Relaxed structures: GeSi2N4

One point defect at a time was put into GeSi2N4: N vacancy (site 1 of 8); N vacancy (site 2 of 8); Ge vacancy (site 2 of 2). The perfect cell has 28 atoms. Its lattice was held, and the atoms relaxed.

GeSi2N4 (Pm), relaxed in LDA (VASP):
{"group": "Pm", "cell": {"a": 7.718, "b": 2.952, "c": 7.725, "beta": 119.79}, "sites": [["Ge", "1a", 0.7609, 0, 0.1689], ["Ge", "1b", 0.1772, 0.5, 0.4095], ["N", "1a", 0.0273, 0, 0.3347], ["N", "1a", 0.3005, 0, 0.9708], ["N", "1a", 0.6635, 0, 0.3398], ["N", "1a", 0.668, 0, 0.6962], ["N", "1b", 0.3355, 0.5, 0.2956], ["N", "1b", 0.3403, 0.5, 0.6778], ["N", "1b", 0.6956, 0.5, 0.017], ["N", "1b", 0.9713, 0.5, 0.6724], ["Si", "1a", 0.4066, 0, 0.2304], ["Si", "1a", 0.8272, 0, 0.5954], ["Si", "1b", 0.2326, 0.5, 0.8287], ["Si", "1b", 0.5934, 0.5, 0.7628]]}

A neutral N vacancy (site 1 of 8) in GeSi2N4 (Pm), 28-atom cell, spin-polarized, relaxed in LDA (VASP):
27
Lattice="0 -5.9047 0 7.7461 0 0.0043 -3.8693 2.9523 6.6775" pbc="T T T"
N 5.325 -2.952 0.261
N 5.335 0 0.29
Si 5.308 -4.409 1.18
Si 5.308 -1.496 1.18
Si 2.305 -4.422 1.564
Si 2.305 -1.483 1.564
N 1.443 0 1.871
N 1.429 -2.952 1.992
N -0.995 -4.422 2.184
N 3.907 -4.434 2.209
N -0.995 -1.483 2.184
N 3.907 -1.471 2.209
Si -0.144 0 2.579
Si -0.187 -2.952 2.684
Ge 4.087 -1.445 4.023
Ge 4.087 1.445 4.023
N -0.097 -2.952 4.431
N 5.094 0 4.543
N 2.341 -1.414 4.577
N 2.341 1.414 4.577
N 4.872 -2.952 4.655
Ge 1.197 0 4.991
Ge 1.605 -2.952 5.148
Si -1.414 -2.952 5.561
Si -1.299 0 5.624
N -1.361 -1.488 6.508
N -1.361 1.488 6.508

A neutral N vacancy (site 2 of 8) in GeSi2N4 (Pm), 28-atom cell, spin-polarized, relaxed in LDA (VASP):
27
Lattice="0 -5.9047 0 7.7461 0 0.0043 -3.8693 2.9523 6.6775" pbc="T T T"
N 5.274 -2.963 0.35
N 5.274 0.011 0.35
Si 5.404 -4.429 1.271
Si 5.272 -1.476 1.25
Si 2.106 -4.429 1.526
Si 2.228 -1.476 1.522
N 1.36 -2.913 1.999
N 1.36 -0.039 1.999
N -0.89 -4.429 2.192
N -1.054 -1.476 2.25
N 3.827 -1.476 2.193
Si -0.213 -2.928 2.757
Si -0.213 -0.024 2.757
Ge 4.161 1.476 3.542
Ge 4.137 -1.476 3.997
N 4.996 -2.993 4.406
N 4.996 0.041 4.406
N -0.047 -2.946 4.474
N -0.047 -0.007 4.474
N 2.551 1.476 4.623
N 2.502 -1.476 4.745
Ge 1.637 -2.976 5.177
Ge 1.637 0.024 5.177
Si -1.434 -2.969 5.504
Si -1.434 0.017 5.504
N -1.534 -1.476 6.46
N -1.441 1.476 6.473

A neutral Ge vacancy (site 2 of 2) in GeSi2N4 (Pm), 28-atom cell, spin-polarized, relaxed in LDA (VASP):
27
Lattice="0 -5.9047 0 7.7461 0 0.0043 -3.8693 2.9523 6.6775" pbc="T T T"
N 5.242 -2.952 0.297
N 5.32 0 0.284
Si 5.319 -4.408 1.164
Si 5.319 -1.497 1.164
Si 2.291 -4.433 1.563
Si 2.291 -1.472 1.563
N 1.427 0 1.932
N 1.439 -2.952 2.021
N 3.906 -4.454 2.197
N -0.979 -4.428 2.156
N -0.979 -1.476 2.156
N 3.906 -1.451 2.197
Si -0.159 0 2.634
Si -0.203 -2.952 2.681
Ge 4.062 -1.461 4.03
Ge 4.062 1.461 4.03
N -0.113 -2.952 4.419
N -0.117 0 4.353
N 2.32 -1.419 4.53
N 2.32 1.419 4.53
N 4.925 -2.952 4.602
N 4.97 0 4.623
Ge 1.569 -2.952 5.147
Si -1.405 -2.952 5.561
Si -1.319 0 5.58
N -1.369 -1.477 6.503
N -1.369 1.477 6.503
